Relaxed structures: Pb2SnHfO6

A uniaxial stress strained Pb2SnHfO6 along [11-20]. Positive strain is tensile. The atoms and the rest of the lattice relaxed, so that the only stress is the imposed one.

Pb2SnHfO6 (R3m), -1.5% uniaxial strain along [11-20], relaxed in PBE (VASP):
{"group": "Cm", "cell": {"a": 10.203, "b": 5.774, "c": 5.949, "beta": 124.92}, "sites": [["Hf", "2a", 0.0106, 0.5, 0.5289], ["O", "2a", 0.2539, 0.5, 0.7415], ["O", "2a", 0.2546, 0, 0.2409], ["O", "4b", 0.4931, 0.2398, 0.2411], ["O", "4b", 0.4949, 0.2595, 0.7432], ["Pb", "2a", 0.2811, 0.5, 0.3464], ["Pb", "2a", 0.2827, 0, 0.8529], ["Sn", "2a", 0.0088, 0, 0.0242]]}

Pb2SnHfO6 (R3m), -3% uniaxial strain along [11-20], relaxed in PBE (VASP):
{"group": "Cm", "cell": {"a": 10.255, "b": 5.686, "c": 5.979, "beta": 124.98}, "sites": [["Hf", "2a", 0.0113, 0.5, 0.5282], ["O", "2a", 0.2539, 0.5, 0.7406], ["O", "2a", 0.2548, 0, 0.2409], ["O", "4b", 0.4931, 0.2407, 0.2413], ["O", "4b", 0.4955, 0.2592, 0.7439], ["Pb", "2a", 0.2801, 0.5, 0.3464], ["Pb", "2a", 0.2813, 0, 0.8534], ["Sn", "2a", 0.0092, 0, 0.0234]]}

Pb2SnHfO6 (R3m), -4.5% uniaxial strain along [11-20], relaxed in PBE (VASP):
{"group": "Cm", "cell": {"a": 10.311, "b": 5.598, "c": 6.016, "beta": 125.08}, "sites": [["Hf", "2a", 0.0117, 0.5, 0.5272], ["O", "2a", 0.254, 0.5, 0.7397], ["O", "2a", 0.2552, 0, 0.2404], ["O", "4b", 0.494, 0.2412, 0.2419], ["O", "4b", 0.4962, 0.2588, 0.7446], ["Pb", "2a", 0.2774, 0.5, 0.3467], ["Pb", "2a", 0.2796, 0, 0.8541], ["Sn", "2a", 0.0096, 0, 0.0224]]}

Pb2SnHfO6 (R3m), -4.5% uniaxial strain along [11-20], other dimensions held, relaxed in PBE (VASP):
{"group": "Cm", "cell": {"a": 10.153, "b": 5.598, "c": 5.921, "beta": 124.86}, "sites": [["Hf", "2a", 0.0117, 0.5, 0.5279], ["O", "2a", 0.2549, 0.5, 0.7422], ["O", "2a", 0.2553, 0, 0.2449], ["O", "4b", 0.4925, 0.2422, 0.243], ["O", "4b", 0.4971, 0.2589, 0.7476], ["Pb", "2a", 0.2784, 0, 0.8452], ["Pb", "2a", 0.2789, 0.5, 0.3382], ["Sn", "2a", 0.0095, 0, 0.0237]]}
